Computed properties of Sr2O5I (C2)

The starting structure is a calculated one from the Alexandria database (agm005951421).

Method
The geometry is from r2SCAN (our DFT code, 500 eV cutoff) under symmetry constraints. Single-point runs followed with RPA@r2SCAN (VASP). Values from the hybrid HSE06 (our DFT code) and the machine-learned potential SevenNet-0 follow a separate relaxation.

Computing times, on virtual CPUs of a shared Intel Xeon server
Method | k-points | One run
r2SCAN (our DFT code) | 10×10×7 | 3.9 min on 2 CPUs
r2SCAN+D3(BJ)-ATM (our DFT code) | 10×10×7 | 4.7 min on 1 CPU
HSE06 (our DFT code) | 8×8×6 | 3.2 min on 6 CPUs
RPA@r2SCAN (VASP) | n/a | not given
SevenNet-0 | n/a | under 1 s on 1 CPU
One run is the wall time to compute the 8-atom cell from scratch, at fixed geometry with those k-points, plus any analysis of its bands, orbitals and charges, which differs between methods. The RPA's time for a cell covers about twenty starts of its program, on the primitive cell and several k-meshes, which count as one run.

The formation energy's elemental references include the I2 molecule. The RPA's numerical error is about 5 meV per atom in a crystal with a clear gap and 15 in one without, or at times three times that, so it doesn't resolve smaller differences. HSE06 tends to make a metal's bands too wide and its moments too large, so a GGA is often nearer to measurement. The density of states is a broadened average over interpolated bands, and can be 20% or more from the value at the Fermi level itself.

Structure
Monoclinic, C2 (No. 5), with a = 10.818 Å, b = 4.815 Å, c = 6.752 Å, β = 123.4°
O 2a (0, 0.401, 0), 4c (0.0405, 0.991, 0.316), 4c (0.2123, 0.002, 0.126)
Sr 4c (0.2111, 0.002, 0.745)
I 2a (0, 0.020, 0)

Properties
Property | Method and value
Formation energy (eV/atom) | r2SCAN gives −1.818, HSE06 gives −1.619, RPA@r2SCAN gives −1.803, SevenNet-0 gives −1.796
Volume per atom (Å³) | r2SCAN gives 18.34, HSE06 gives 18.36, SevenNet-0 gives 18.80
Bulk modulus (GPa) | SevenNet-0 gives 59
Density of states at E_F (states/eV per atom) | r2SCAN gives 0.43, HSE06 gives 0.36
Highest phonon at Γ (cm⁻¹) | r2SCAN gives 688, SevenNet-0 gives 625

It has no band gap in r2SCAN, and the states at the Fermi level are mainly O p. It has none in HSE06 either.

Stability
At 0 K, r2SCAN finds no imaginary vibration at the zone centre.